Relaxed structures: Mg3Al2N4

One point defect at a time was put into Mg3Al2N4: Al-on-Mg antisite (6-fold site); Al interstitial. The perfect cell has 36 atoms. Its lattice was held, and the atoms relaxed.

A neutral Al-on-Mg antisite (6-fold site) in Mg3Al2N4 (C2/c), 36-atom cell, relaxed in PBE (VASP):
36
Lattice="0 -7.2612 0 -4.9677 3.6306 -5.4814 5.0287 3.6306 -5.482" pbc="T T T"
Mg 0.05 4.32 -9.646
Al -1.814 2.661 -8.811
N 1.23 -1.171 -8.644
N 1.449 2.958 -8.601
Mg -1.078 -0.866 -8.454
Mg 1.124 0.904 -8.107
N -1.327 4.278 -7.886
N -1.15 1.184 -7.774
Al 1.856 4.549 -7.698
Mg 0.047 2.876 -6.856
Al -1.775 -2.725 -6.054
Al 3.108 0.874 -6.116
N 1.52 -2.942 -5.85
N -3.643 -2.414 -5.891
N 1.228 1.176 -5.867
N -3.562 0.67 -5.82
Al 3.568 -2.677 -5.704
Mg -1.091 0.92 -5.634
Mg 1.087 -0.869 -5.266
Mg -3.978 2.813 -5.347
N 3.585 -0.728 -5.151
N 3.792 2.477 -5.213
N -1.112 -1.164 -5.075
N -1.273 2.977 -5.087
Al -3.023 -0.903 -4.897
Al 1.891 2.687 -4.887
Mg 0.043 -2.913 -4.043
Al -1.888 -4.519 -3.335
N 1.453 -4.305 -3.096
N 1.238 -1.191 -3.075
Mg -1.083 -0.889 -2.843
Mg 1.311 0.892 -2.535
N -1.386 -2.979 -2.388
N -1.257 1.193 -2.229
Al 1.918 -2.736 -2.112
Mg 0.038 -4.416 -1.347

A neutral Al interstitial in Mg3Al2N4 (C2/c), 36-atom cell, relaxed in PBE (VASP):
{"group": "C2", "cell": {"a": 14.795, "b": 7.261, "c": 9.996, "beta": 132.18}, "sites": [["Al", "2b", 0, 0.6493, 0.5], ["Al", "4c", 0.0693, 0.0153, 0.2543], ["Al", "4c", 0.0785, 0.4726, 0.7843], ["Al", "4c", 0.1702, 0.2677, 0.4826], ["Al", "4c", 0.1806, 0.737, 0.9954], ["Mg", "2a", 0, 0.787, 0], ["Mg", "2b", 0, 0.2585, 0.5], ["Mg", "4c", 0.0992, 0.9706, 0.7069], ["Mg", "4c", 0.1128, 0.5114, 0.212], ["Mg", "4c", 0.1412, 0.2399, 0.0362], ["Mg", "4c", 0.1577, 0.7831, 0.5157], ["Mg", "4c", 0.2457, 0.4713, 0.7514], ["N", "4c", 0.0805, 0.48, 0.4522], ["N", "4c", 0.0891, 0.5316, 0.9767], ["N", "4c", 0.0913, 0.9566, 0.9519], ["N", "4c", 0.0925, 0.0575, 0.4655], ["N", "4c", 0.1548, 0.229, 0.2752], ["N", "4c", 0.1571, 0.2652, 0.7965], ["N", "4c", 0.1646, 0.7992, 0.3069], ["N", "4c", 0.1667, 0.6789, 0.7977]]}
